Relaxed structures: BeHgZnS3

In BeHgZnS3, every S atom was replaced by Se or Te. Each began in the structure of BeHgZnS3, and the atoms and the lattice relaxed within its symmetry.

BeHgZnS3 (Imm2), relaxed in LDA (VASP):
{"group": "Imm2", "cell": {"a": 3.688, "b": 3.698, "c": 16.469}, "sites": [["Be", "2a", 0, 0, 0.9941], ["Hg", "2a", 0, 0, 0.6611], ["S", "2b", 0, 0.5, 0.2638], ["S", "2b", 0, 0.5, 0.5586], ["S", "2b", 0, 0.5, 0.9277], ["Zn", "2a", 0, 0, 0.3446]]}

BeHgZnSe3 (Imm2), relaxed in HSE06 (our DFT code):
{"group": "Imm2", "cell": {"a": 3.954, "b": 3.962, "c": 17.482}, "sites": [["Be", "2a", 0, 0, 0.9951], ["Hg", "2a", 0, 0, 0.6612], ["Se", "2b", 0, 0.5, 0.2612], ["Se", "2b", 0, 0.5, 0.5614], ["Se", "2b", 0, 0.5, 0.9276], ["Zn", "2a", 0, 0, 0.3434]]}

BeHgZnSe3 (Imm2), relaxed in LDA (VASP):
{"group": "Imm2", "cell": {"a": 3.892, "b": 3.9, "c": 17.209}, "sites": [["Be", "2b", 0, 0.5, 0.9947], ["Hg", "2b", 0, 0.5, 0.6616], ["Se", "2a", 0, 0, 0.2625], ["Se", "2a", 0, 0, 0.5607], ["Se", "2a", 0, 0, 0.9269], ["Zn", "2b", 0, 0.5, 0.3436]]}

BeHgZnTe3 (Imm2), relaxed in LDA (VASP):
{"group": "Imm2", "cell": {"a": 4.219, "b": 4.225, "c": 18.294}, "sites": [["Be", "2b", 0, 0.5, 0.9958], ["Hg", "2b", 0, 0.5, 0.6626], ["Te", "2a", 0, 0, 0.26], ["Te", "2a", 0, 0, 0.5651], ["Te", "2a", 0, 0, 0.9251], ["Zn", "2b", 0, 0.5, 0.3415]]}

BeHgZnSe3 (Imm2), held on the lattice of BeHgZnS3, relaxed in HSE06 (our DFT code):
{"group": "Imm2", "cell": {"a": 3.75, "b": 3.759, "c": 16.719}, "sites": [["Be", "2a", 0, 0, 0.9949], ["Hg", "2a", 0, 0, 0.6607], ["Se", "2b", 0, 0.5, 0.262], ["Se", "2b", 0, 0.5, 0.5595], ["Se", "2b", 0, 0.5, 0.9287], ["Zn", "2a", 0, 0, 0.3443]]}

BeHgZnSe3 (Imm2), held on the lattice of BeHgZnS3, relaxed in PBEsol (our DFT code):
{"group": "Imm2", "cell": {"a": 3.717, "b": 3.727, "c": 16.589}, "sites": [["Be", "2a", 0, 0, 0.9946], ["Hg", "2a", 0, 0, 0.6608], ["Se", "2b", 0, 0.5, 0.2628], ["Se", "2b", 0, 0.5, 0.559], ["Se", "2b", 0, 0.5, 0.9285], ["Zn", "2a", 0, 0, 0.3444]]}

BeHgZnSe3 (Imm2), held on the lattice of BeHgZnS3, relaxed in r2SCAN (our DFT code):
{"group": "Imm2", "cell": {"a": 3.738, "b": 3.748, "c": 16.762}, "sites": [["Be", "2b", 0, 0.5, 0.9945], ["Hg", "2b", 0, 0.5, 0.661], ["Se", "2a", 0, 0, 0.263], ["Se", "2a", 0, 0, 0.5593], ["Se", "2a", 0, 0, 0.9279], ["Zn", "2b", 0, 0.5, 0.3443]]}

BeHgZnSe3 (Imm2), held on the lattice of BeHgZnS3, relaxed in LDA (VASP):
{"group": "Imm2", "cell": {"a": 3.688, "b": 3.698, "c": 16.468}, "sites": [["Be", "2a", 0, 0, 0.9944], ["Hg", "2a", 0, 0, 0.6608], ["Se", "2b", 0, 0.5, 0.2632], ["Se", "2b", 0, 0.5, 0.5585], ["Se", "2b", 0, 0.5, 0.9284], ["Zn", "2a", 0, 0, 0.3446]]}
